Relaxed structures: BaSrRhGe

Films of BaSrRhGe with (11-20) faces were cut to different thicknesses. Each has the bulk's composition, and bare surfaces. Indices refer to the conventional cell of the ordered crystal (R3m). The in-plane lattice was held at the bulk's, and all atoms relaxed.

BaSrRhGe (R3m), relaxed in PBEsol:
{"group": "R3m", "cell": {"a": 4.313, "c": 25.224}, "sites": [["Ba", "3a", 0, 0, 0.0016], ["Ge", "3a", 0, 0, 0.7535], ["Rh", "3a", 0, 0, 0.418], ["Sr", "3a", 0, 0, 0.1651]]}

BaSrRhGe (R3m), relaxed in r2SCAN+SOC:
{"group": "R3m", "cell": {"a": 4.346, "c": 25.878}, "sites": [["Ba", "3a", 0, 0, 0.9983], ["Ge", "3a", 0, 0, 0.2464], ["Rh", "3a", 0, 0, 0.5817], ["Sr", "3a", 0, 0, 0.8353]]}

The (11-20) surface of BaSrRhGe (R3m), 4.3 Å film, relaxed in r2SCAN:
8
Lattice="8.9874 0.0339 0 -2.1279 7.2188 0 0 0 15.1522" pbc="T T F"
Ge 5.04 5.783 6.218
Ba 7.814 3.393 6.304
Sr 3.923 2.242 6.592
Rh 6.516 0.678 7.138
Rh 5.452 4.287 8.014
Sr 2.859 5.852 8.561
Ba 6.75 7.002 8.848
Ge 6.104 2.174 8.934

The (11-20) surface of BaSrRhGe (R3m), 4.3 Å film, relaxed in PBEsol:
8
Lattice="8.7685 -0.0115 0 -2.1123 7.1659 0 0 0 15.1522" pbc="T T F"
Ge 4.883 5.696 6.199
Ba 7.612 3.325 6.334
Sr 3.811 2.206 6.586
Rh 6.358 0.646 7.13
Rh 5.302 4.229 8.023
Sr 2.755 5.789 8.566
Ba 6.556 6.908 8.818
Ge 5.94 2.113 8.953

The (11-20) surface of BaSrRhGe (R3m), 4.3 Å film, relaxed in r2SCAN+SOC:
8
Lattice="8.9832 0.032 0 -2.1284 7.2205 0 0 0 15.1522" pbc="T T F"
Ge 5.036 5.782 6.219
Ba 7.811 3.394 6.305
Sr 3.919 2.242 6.593
Rh 6.513 0.677 7.136
Rh 5.449 4.287 8.016
Sr 2.855 5.852 8.56
Ba 6.747 7.004 8.847
Ge 6.1 2.172 8.933

The (11-20) surface of BaSrRhGe (R3m), 6.5 Å film, relaxed in r2SCAN:
12
Lattice="8.9874 0.0339 0 -2.1279 7.2188 0 0 0 17.3044" pbc="T T F"
Ba 7.738 3.362 6.13
Sr 3.873 2.478 6.533
Ge 5.087 5.491 6.557
Rh 6.492 0.589 6.744
Ba 0.071 0.046 8.652
Ge 6.17 1.942 8.652
Rh 5.534 4.322 8.652
Sr 2.735 6.108 8.652
Rh 6.492 0.589 10.561
Ge 5.087 5.491 10.747
Sr 3.873 2.478 10.771
Ba 7.738 3.362 11.174

The (11-20) surface of BaSrRhGe (R3m), 6.5 Å film, relaxed in PBEsol:
12
Lattice="8.7685 -0.0115 0 -2.1123 7.1659 0 0 0 17.3044" pbc="T T F"
Ba 7.538 3.311 6.175
Sr 3.764 2.423 6.546
Ge 4.932 5.417 6.541
Rh 6.334 0.557 6.729
Ba 0.051 0.039 8.652
Ge 6.011 1.883 8.652
Rh 5.389 4.253 8.652
Sr 2.64 6.037 8.652
Rh 6.334 0.557 10.576
Sr 3.764 2.423 10.758
Ge 4.932 5.417 10.763
Ba 7.538 3.311 11.129

The (11-20) surface of BaSrRhGe (R3m), 6.5 Å film, relaxed in r2SCAN+SOC:
12
Lattice="8.9832 0.032 0 -2.1284 7.2205 0 0 0 17.3044" pbc="T T F"
Ba 7.736 3.364 6.132
Sr 3.87 2.476 6.532
Ge 5.083 5.49 6.558
Rh 6.489 0.586 6.744
Ba 0.071 0.046 8.652
Ge 6.166 1.941 8.652
Rh 5.532 4.322 8.652
Sr 2.73 6.107 8.652
Rh 6.489 0.586 10.56
Ge 5.083 5.49 10.747
Sr 3.87 2.476 10.772
Ba 7.736 3.364 11.172

The (11-20) surface of BaSrRhGe (R3m), 8.6 Å film, relaxed in r2SCAN:
16
Lattice="8.9874 0.0339 0 -2.1279 7.2188 0 0 0 19.4566" pbc="T T F"
Ba 7.71 3.324 6.162
Ge 5.06 5.577 6.415
Sr 3.886 2.446 6.617
Rh 6.48 0.646 6.796
Rh 5.494 4.262 8.419
Ba 0.045 0.001 8.58
Sr 2.765 6.059 8.591
Ge 6.157 1.844 8.831
Ge 5.093 5.454 10.626
Sr 3.829 2.45 10.865
Ba -1.019 3.61 10.877
Rh 6.558 0.653 11.037
Rh 5.416 4.256 12.66
Sr 2.822 6.055 12.84
Ge 6.124 1.968 13.042
Ba 6.646 6.933 13.294

The (11-20) surface of BaSrRhGe (R3m), 8.6 Å film, relaxed in PBEsol:
16
Lattice="8.7685 -0.0115 0 -2.1123 7.1659 0 0 0 19.4566" pbc="T T F"
Ba 7.518 3.271 6.236
Ge 4.91 5.494 6.404
Sr 3.777 2.38 6.642
Rh 6.338 0.612 6.809
Rh 5.333 4.209 8.428
Ba 0.039 0.002 8.577
Sr 2.652 5.988 8.591
Ge 5.995 1.803 8.842
Ge 4.939 5.386 10.614
Sr 3.708 2.405 10.866
Ba -1.017 3.585 10.88
Rh 6.389 0.626 11.029
Rh 5.282 4.195 12.648
Sr 2.72 5.963 12.815
Ge 5.966 1.911 13.052
Ba 6.462 6.854 13.22

The (11-20) surface of BaSrRhGe (R3m), 8.6 Å film, relaxed in r2SCAN+SOC:
16
Lattice="8.9832 0.032 0 -2.1284 7.2205 0 0 0 19.4566" pbc="T T F"
Ba 7.706 3.324 6.163
Ge 5.057 5.575 6.415
Sr 3.883 2.444 6.615
Rh 6.477 0.643 6.795
Rh 5.491 4.263 8.421
Ba 0.045 0.002 8.58
Sr 2.762 6.06 8.592
Ge 6.154 1.844 8.829
Ge 5.09 5.455 10.628
Sr 3.827 2.45 10.864
Ba -1.019 3.612 10.876
Rh 6.555 0.653 11.035
Rh 5.412 4.253 12.661
Sr 2.819 6.055 12.842
Ge 6.121 1.965 13.041
Ba 6.642 6.935 13.294
